Relaxed structures: LiAu

Biaxial strain was applied to LiAu in the (111) plane. Positive strain is tensile. The atoms and the rest of the lattice relaxed, so that the only stress is the imposed one.

LiAu (Pm-3m), unstable to distortion according to a learned potential, relaxed in r2SCAN (VASP) (doubtful):
{"group": "Pm-3m", "cell": {"a": 3.079}, "sites": [["Au", "1a", 0, 0, 0], ["Li", "1b", 0.5, 0.5, 0.5]]}

LiAu (Pm-3m), unstable to distortion according to a learned potential, relaxed in PW91 (GPAW):
{"group": "Pm-3m", "cell": {"a": 3.138}, "sites": [["Au", "1a", 0, 0, 0], ["Li", "1b", 0.5, 0.5, 0.5]]}

LiAu (Pm-3m), +1% biaxial strain in the (111) plane, relaxed in r2SCAN (VASP) (doubtful):
{"group": "R-3m", "cell": {"a": 4.398, "c": 5.303}, "sites": [["Au", "3a", 0, 0, 0], ["Li", "3b", 0, 0, 0.5]]}

LiAu (Pm-3m), +1% biaxial strain in the (111) plane, relaxed in PBEsol (Quantum ESPRESSO):
{"group": "R-3m", "cell": {"a": 4.365, "c": 5.265}, "sites": [["Au", "3a", 0, 0, 0], ["Li", "3b", 0, 0, 0.5]]}

LiAu (Pm-3m), +1% biaxial strain in the (111) plane, relaxed in PW91 (GPAW):
{"group": "R-3m", "cell": {"a": 4.482, "c": 5.406}, "sites": [["Au", "3a", 0, 0, 0], ["Li", "3b", 0, 0, 0.5]]}

LiAu (Pm-3m), +1% biaxial strain in the (111) plane, relaxed in AM05 (SIESTA):
{"group": "R-3m", "cell": {"a": 4.38, "c": 5.282}, "sites": [["Au", "3a", 0, 0, 0], ["Li", "3b", 0, 0, 0.5]]}

LiAu (Pm-3m), +2% biaxial strain in the (111) plane, relaxed in r2SCAN (VASP) (doubtful):
{"group": "R-3m", "cell": {"a": 4.442, "c": 5.28}, "sites": [["Au", "3a", 0, 0, 0], ["Li", "3b", 0, 0, 0.5]]}

LiAu (Pm-3m), +2% biaxial strain in the (111) plane, relaxed in PBEsol (Quantum ESPRESSO):
{"group": "R-3m", "cell": {"a": 4.408, "c": 5.241}, "sites": [["Au", "3a", 0, 0, 0], ["Li", "3b", 0, 0, 0.5]]}

LiAu (Pm-3m), +2% biaxial strain in the (111) plane, relaxed in PW91 (GPAW):
{"group": "R-3m", "cell": {"a": 4.526, "c": 5.38}, "sites": [["Au", "3a", 0, 0, 0], ["Li", "3b", 0, 0, 0.5]]}

LiAu (Pm-3m), +2% biaxial strain in the (111) plane, relaxed in AM05 (SIESTA):
{"group": "R-3m", "cell": {"a": 4.423, "c": 5.263}, "sites": [["Au", "3a", 0, 0, 0], ["Li", "3b", 0, 0, 0.5]]}

LiAu (Pm-3m), +3% biaxial strain in the (111) plane, relaxed in r2SCAN (VASP) (doubtful):
{"group": "R-3m", "cell": {"a": 4.485, "c": 5.272}, "sites": [["Au", "3a", 0, 0, 0], ["Li", "3b", 0, 0, 0.5]]}

LiAu (Pm-3m), +3% biaxial strain in the (111) plane, relaxed in PBEsol (Quantum ESPRESSO):
{"group": "R-3m", "cell": {"a": 4.451, "c": 5.22}, "sites": [["Au", "3a", 0, 0, 0], ["Li", "3b", 0, 0, 0.5]]}

LiAu (Pm-3m), +3% biaxial strain in the (111) plane, relaxed in PW91 (GPAW):
{"group": "R-3m", "cell": {"a": 4.571, "c": 5.357}, "sites": [["Au", "3a", 0, 0, 0], ["Li", "3b", 0, 0, 0.5]]}

LiAu (Pm-3m), +3% biaxial strain in the (111) plane, relaxed in AM05 (SIESTA):
{"group": "R-3m", "cell": {"a": 4.466, "c": 5.245}, "sites": [["Au", "3a", 0, 0, 0], ["Li", "3b", 0, 0, 0.5]]}

LiAu (Pm-3m), +3% biaxial strain in the (111) plane, other dimensions held, relaxed in r2SCAN (VASP) (doubtful):
{"group": "R-3m", "cell": {"a": 4.485, "c": 5.333}, "sites": [["Au", "3a", 0, 0, 0], ["Li", "3b", 0, 0, 0.5]]}

LiAu (Pm-3m), +3% biaxial strain in the (111) plane, other dimensions held, relaxed in PBEsol (Quantum ESPRESSO):
{"group": "R-3m", "cell": {"a": 4.451, "c": 5.293}, "sites": [["Au", "3a", 0, 0, 0], ["Li", "3b", 0, 0, 0.5]]}

LiAu (Pm-3m), +3% biaxial strain in the (111) plane, other dimensions held, relaxed in PW91 (GPAW):
{"group": "R-3m", "cell": {"a": 4.571, "c": 5.435}, "sites": [["Au", "3a", 0, 0, 0], ["Li", "3b", 0, 0, 0.5]]}

LiAu (Pm-3m), +3% biaxial strain in the (111) plane, other dimensions held, relaxed in AM05 (SIESTA):
{"group": "R-3m", "cell": {"a": 4.466, "c": 5.311}, "sites": [["Au", "3a", 0, 0, 0], ["Li", "3b", 0, 0, 0.5]]}
